Computed properties of VMn2Al (Pm-3m)

VMn2Al was built from VMn2Al (Fm-3m) by rearranging the Al and V atoms into a pattern of space group Pm-3m.

Method
We optimised the atoms and lattice with plane-wave PBE in VASP, keeping the symmetry. For comparison we relaxed it with the machine-learned potential MACE-MPA-0.

Computing times, on virtual CPUs of a shared server
Method | k-points | One run
PBE (VASP) | 5×5×5 | 3.8 min on 2 CPUs
MACE-MPA-0 | n/a | under 1 s on 1 CPU
One run is the wall time to compute the 16-atom cell from scratch, at fixed geometry with those k-points, plus any analysis of its bands, orbitals and charges, which differs between methods.

The formation energy's elemental references include antiferromagnetic fcc Mn. The spins were started parallel, and another order may lie lower.

Properties
Property | Method and value
Formation energy (eV/atom) | MACE-MPA-0 gives −0.327
Volume per atom (Å³) | MACE-MPA-0 gives 12.32
Bulk modulus (GPa) | MACE-MPA-0 gives 165

Experiment
A sample of this composition has been made, with a cell that fits Fm-3m (quoted by Li et al., 2020).

Stability
At 0 K, MACE-MPA-0 finds no imaginary vibration at the zone centre. In PBE another ordering, of space group Fm-3m, lies 30 meV/atom lower.

Structure
data_VMn2Al
_symmetry_space_group_name_H-M 'Pm-3m'
_symmetry_Int_Tables_number 221
_cell_length_a 5.823
_cell_length_b 5.823
_cell_length_c 5.823
_cell_angle_alpha 90
_cell_angle_beta 90
_cell_angle_gamma 90
loop_
_atom_site_label
_atom_site_fract_x
_atom_site_fract_y
_atom_site_fract_z
Al1 0 0 0.5
V1 0.5 0.5 0.5
V2 0 0.5 0.5
Al2 0 0 0
Mn1 0.2576 0.2576 0.2576